Crystal record: Mo3Cu (Immm)

Mo3Cu was modelled from Mo3Ag (Immm; itself made from Mo by substitution) by replacing Ag by Cu.

Method
We optimised the atoms and lattice with plane-wave r2SCAN, keeping the symmetry. For comparison we relaxed it with the hybrid HSE06.

Computing times, on virtual CPUs of a shared AMD EPYC server
Method | k-points | One run
r2SCAN | 11×11×11 | 44 s on 1 CPU
r2SCAN+SOC | 11×11×11 | 90 s on 1 CPU
HSE06 | 9×9×9 | 36 s on 4 CPUs
One run is the wall time to compute the 4-atom cell from scratch, at fixed geometry with those k-points, plus any analysis of its bands, orbitals and charges, which differs between methods.

The plasma energy is the unscreened one, from the bands' slopes on the Fermi surface, which was sampled on a fine grid of its own, and not on the k-mesh. It is not the plasmon's energy, which is shifted by transitions between bands. Among metals that have been measured, Drude fits to optical data mostly come within 10% of such values for simple and noble metals. They are up to about 40% lower for transition metals and their compounds, and lower still for strongly correlated ones. The mean over directions is a root mean square. The resistivity is only the part that phonons cause in a perfect, ordered crystal, by the Boltzmann equation with harmonic phonons and no thermal expansion. In tests, half of 74 compounds measured 1.1 to 2 times r2SCAN's value, or 1.2 to 2.1 times PBEsol's, in part from their defects. A quarter measured more, carbides often several times as much, and a few about a third less than was computed. The mean over directions is the inverse of the mean conductivity, and is near a polycrystal's value. HSE06 tends to make a metal's bands too wide and its moments too large, so a GGA is often nearer to measurement.

Properties
Property | r2SCAN | HSE06
Formation energy (eV/atom) | 0.275 | 0.343
Volume per atom (Å³) | 14.81 | 14.71
Resistivity from phonons at 300 K (mean over directions), in μΩ cm | 25.4 | n/a
Drude plasma energy (mean over directions), in eV | 5.49 | n/a

It has no band gap in r2SCAN, and the states at the Fermi level are mainly Mo d. It has none in HSE06 either.

Stability
At 0 K, r2SCAN finds no imaginary vibration in a supercell of 256 atoms. In r2SCAN it is unstable against its elements.

Structure
The crystal is orthorhombic (Immm). Its primitive cell in POSCAR format:
Mo3Cu
1.0
-3.27 0 0
0 4.2767 0
1.635 -2.1384 -4.2371
Mo Cu
3 1
Direct
0.2608 0.2608 0.5216
0.7392 0.7392 0.4784
0 0.5 0
0.5 0 0